Relaxed structures: ZrNbSi

Films of ZrNbSi with (010) faces were cut to different thicknesses. Each has the bulk's composition, and bare surfaces. Indices refer to the conventional cell of the ordered crystal (Pnma). The in-plane lattice was held at the bulk's, and all atoms relaxed.

ZrNbSi (Pnma), relaxed in PBEsol (GPAW):
{"group": "Pnma", "cell": {"a": 6.941, "b": 3.602, "c": 8.437}, "sites": [["Nb", "4c", 0.1304, 0.25, 0.4411], ["Si", "4c", 0.2499, 0.75, 0.6399], ["Zr", "4c", 0.0476, 0.25, 0.8335]]}

The (010) surface of ZrNbSi (Pnma), 3.6 Å film, relaxed in r2SCAN (VASP):
12
Lattice="8.494 0 0 0 7.0022 0 0 0 14.8014" pbc="T T F"
Nb 7.815 2.882 6.505
Nb 4.926 6.383 6.505
Zr 2.747 2.963 6.613
Zr 1.5 6.464 6.613
Si 5.289 1.911 6.671
Si 7.452 5.412 6.671
Si 1.042 1.591 8.13
Si 3.205 5.092 8.13
Zr 6.994 0.538 8.189
Zr 5.747 4.039 8.189
Nb 3.568 0.619 8.297
Nb 0.679 4.12 8.297

The (010) surface of ZrNbSi (Pnma), 3.6 Å film, relaxed in PBEsol (GPAW):
12
Lattice="8.4366 0 0 0 6.9416 0 0 0 14.8014" pbc="T T F"
Nb 7.784 2.846 6.507
Nb 4.871 6.317 6.507
Zr 2.73 2.939 6.618
Zr 1.489 6.41 6.618
Si 5.264 1.898 6.657
Si 7.391 5.369 6.657
Si 1.045 1.572 8.145
Si 3.173 5.043 8.145
Zr 6.948 0.532 8.183
Zr 5.707 4.003 8.183
Nb 3.565 0.625 8.295
Nb 0.653 4.096 8.295

The (010) surface of ZrNbSi (Pnma), 5.4 Å film, relaxed in r2SCAN (VASP):
18
Lattice="8.494 0 0 0 7.0022 0 0 0 16.6029" pbc="T T F"
Si 5.349 1.757 6.408
Si 7.392 5.258 6.408
Nb 7.804 2.718 6.552
Nb 4.937 6.219 6.552
Zr 2.82 3.084 6.694
Zr 1.427 6.585 6.694
Zr 7.014 0.268 8.301
Nb 3.698 0.907 8.301
Si 1.031 1.716 8.301
Zr 5.727 3.769 8.301
Nb 0.549 4.408 8.301
Si 3.216 5.218 8.301
Zr 2.82 3.084 9.909
Zr 1.427 6.585 9.909
Nb 7.804 2.718 10.051
Nb 4.937 6.219 10.051
Si 5.349 1.757 10.195
Si 7.392 5.258 10.195

The (010) surface of ZrNbSi (Pnma), 5.4 Å film, relaxed in PBEsol (GPAW):
18
Lattice="8.4366 0 0 0 6.9416 0 0 0 16.6029" pbc="T T F"
Si 5.324 1.749 6.424
Si 7.331 5.219 6.424
Nb 7.769 2.682 6.592
Nb 4.886 6.153 6.592
Zr 2.804 3.056 6.697
Zr 1.414 6.527 6.697
Zr 6.975 0.274 8.301
Nb 3.671 0.91 8.301
Si 1.045 1.695 8.301
Zr 5.68 3.745 8.301
Nb 0.548 4.381 8.301
Si 3.173 5.166 8.301
Zr 2.804 3.056 9.906
Zr 1.414 6.527 9.906
Nb 7.769 2.682 10.011
Nb 4.886 6.153 10.011
Si 5.324 1.749 10.179
Si 7.331 5.219 10.179

The (010) surface of ZrNbSi (Pnma), 7.2 Å film, relaxed in r2SCAN (VASP):
24
Lattice="8.494 0 0 0 7.0022 0 0 0 18.4043" pbc="T T F"
Si 5.391 1.763 6.498
Nb 7.845 2.735 6.519
Si 7.35 5.264 6.498
Nb 4.896 6.236 6.519
Zr 2.828 3.085 6.645
Zr 1.419 6.586 6.645
Si 1.096 1.733 8.219
Si 3.151 5.234 8.219
Zr 7.05 0.312 8.297
Nb 3.706 0.918 8.307
Zr 5.691 3.813 8.297
Nb 0.541 4.419 8.307
Nb 7.953 2.583 10.098
Zr 2.803 3.189 10.108
Nb 4.788 6.084 10.098
Zr 1.444 6.69 10.108
Si 5.343 1.768 10.185
Si 7.398 5.269 10.185
Zr 7.075 0.417 11.759
Zr 5.666 3.918 11.759
Nb 3.598 0.767 11.885
Si 1.144 1.738 11.907
Nb 0.649 4.268 11.885
Si 3.103 5.239 11.907

The (010) surface of ZrNbSi (Pnma), 7.2 Å film, relaxed in PBEsol (GPAW):
24
Lattice="8.4366 0 0 0 6.9416 0 0 0 18.4043" pbc="T T F"
Si 5.363 1.744 6.516
Nb 7.819 2.691 6.543
Si 7.292 5.215 6.516
Nb 4.836 6.162 6.543
Zr 2.813 3.052 6.659
Zr 1.405 6.523 6.659
Si 1.099 1.71 8.237
Si 3.119 5.181 8.237
Zr 7.005 0.312 8.298
Nb 3.679 0.912 8.319
Zr 5.65 3.783 8.298
Nb 0.539 4.383 8.319
Nb 7.897 2.559 10.085
Zr 2.787 3.159 10.106
Nb 4.758 6.029 10.085
Zr 1.431 6.63 10.106
Si 5.318 1.761 10.168
Si 7.337 5.231 10.168
Zr 7.031 0.419 11.745
Zr 5.624 3.89 11.745
Nb 3.601 0.78 11.861
Si 1.145 1.727 11.888
Nb 0.618 4.251 11.861
Si 3.074 5.197 11.888
